Relaxed structures: In2O3

In In2O3, every In atom was replaced by Al, Ti or Ga. Each began in the structure of In2O3, and the atoms and the lattice relaxed within its symmetry.

Ti2O3 (R-3c), held on the lattice of In2O3, relaxed in PBEsol (Quantum ESPRESSO):
{"group": "R-3c", "cell": {"a": 5.502, "c": 14.497}, "sites": [["O", "18e", 0, 0.2946, 0.25], ["Ti", "12c", 0, 0, 0.1647]]}
